Relaxed structures: La2Ti2SiO9

In La2Ti2SiO9, one La atom in 4 (7-fold site) was replaced by Sc or Y. All runs used one cell of 28 atoms, in which the atoms and the lattice relaxed.

Sc substituting for La (7-fold site) in La2Ti2SiO9 (C2/m), 1 in 4, relaxed in r2SCAN (VASP) (doubtful: the result may have an error that comes from the set-up or the analysis):
28
Lattice="0 5.7507 0 -2.5389 0 7.166 8.2933 -2.8753 0.2115" pbc="T T T"
Ti 0.009 1.382 0.127
Ti 0.009 4.368 0.127
Si 5.371 0 0.213
O 6.338 -1.344 0.266
O 6.338 1.344 0.266
O 4.136 2.875 0.545
O -0.165 0 1.36
O 0.048 2.875 1.395
O 4.45 0 1.528
La 5.639 2.875 2.329
Sc 2.974 0 2.934
Ti 0.371 2.875 3.258
O 1.552 1.453 3.418
O 1.552 4.298 3.418
O 7.012 -1.28 3.787
O 7.012 1.28 3.787
O 4.313 -1.337 3.905
O 4.313 1.337 3.905
Ti 5.666 0 4.325
La -0.043 0 5.009
O 0.569 2.875 5.339
La 3.069 2.875 5.36
O 2.119 0 5.932
O 5.726 0 6.124
O 5.738 2.875 6.176
Si 0.215 2.875 6.934
O -0.616 1.487 7.177
O -0.616 4.263 7.177

Sc substituting for La (7-fold site) in La2Ti2SiO9 (C2/m), 1 in 4, relaxed in PBEsol (VASP) (doubtful: the result may have an error that comes from the set-up or the analysis):
28
Lattice="0 5.7184 0 -2.5178 0 7.1302 8.2592 -2.8592 0.2228" pbc="T T T"
Ti 0.008 1.371 0.126
Ti 0.008 4.347 0.126
Si 5.337 0 0.214
O 6.31 -1.349 0.269
O 6.31 1.349 0.269
O 4.141 2.859 0.541
O -0.177 0 1.362
O 0.051 2.859 1.388
O 4.415 0 1.539
La 5.624 2.859 2.334
Sc 2.974 0 2.953
Ti 0.382 2.859 3.244
O 1.553 1.44 3.408
O 1.553 4.279 3.408
O 6.989 -1.282 3.775
O 6.989 1.282 3.775
O 4.303 -1.339 3.9
O 4.303 1.339 3.9
Ti 5.653 0 4.314
La -0.046 0 4.982
O 0.574 2.859 5.302
La 3.06 2.859 5.35
O 2.114 0 5.884
O 5.716 0 6.105
O 5.729 2.859 6.148
Si 0.225 2.859 6.904
O -0.601 1.46 7.144
O -0.601 4.259 7.144

Y substituting for La (7-fold site) in La2Ti2SiO9 (C2/m), 1 in 4, relaxed in r2SCAN (VASP):
28
Lattice="0 5.7403 0 -2.728 0 7.0719 8.4069 -2.8701 0.0304" pbc="T T T"
Si 5.598 0 0.12
Ti 0.051 1.387 0.076
Ti 0.051 4.353 0.076
O 2.05 1.477 0.28
O 2.05 4.263 0.28
O 4.29 2.87 0.426
O -0.046 0 1.335
O -0.01 2.87 1.346
O 4.898 0 1.57
La 5.721 2.87 2.183
Y 2.67 0 2.333
Ti 0.113 2.87 3.22
O 1.364 1.474 3.417
O 1.364 4.266 3.417
O 6.958 -1.274 3.515
O 6.958 1.274 3.515
O 4.197 -1.368 3.675
O 4.197 1.368 3.675
Ti 5.476 0 3.965
La -0.133 0 4.902
La 2.868 2.87 5.062
O 0.27 2.87 5.303
O 5.802 0 5.818
O 1.922 0 5.904
O 5.857 2.87 5.888
Si 0.088 2.87 6.914
O 3.804 -1.365 7.073
O 3.804 1.365 7.073

Y substituting for La (7-fold site) in La2Ti2SiO9 (C2/m), 1 in 4, relaxed in PBEsol (VASP):
28
Lattice="0 5.7062 0 -2.7119 0 7.0296 8.3715 -2.8531 0.0358" pbc="T T T"
Si 5.575 0 0.121
Ti 0.056 1.375 0.075
Ti 0.056 4.331 0.075
O 2.052 1.452 0.308
O 2.052 4.254 0.308
O 4.306 2.853 0.396
O -0.057 0 1.336
O -0.009 2.853 1.337
O 4.882 0 1.585
La 5.697 2.853 2.176
Y 2.66 0 2.331
Ti 0.107 2.853 3.201
O 1.357 1.461 3.406
O 1.357 4.245 3.406
O 6.926 -1.273 3.494
O 6.926 1.273 3.494
O 4.173 -1.368 3.654
O 4.173 1.368 3.654
Ti 5.447 0 3.941
La -0.134 0 4.865
La 2.834 2.853 5.038
O 0.256 2.853 5.262
O 5.795 0 5.785
O 1.909 0 5.857
O 5.864 2.853 5.85
Si 0.093 2.853 6.883
O 3.798 -1.371 7.024
O 3.798 1.371 7.024
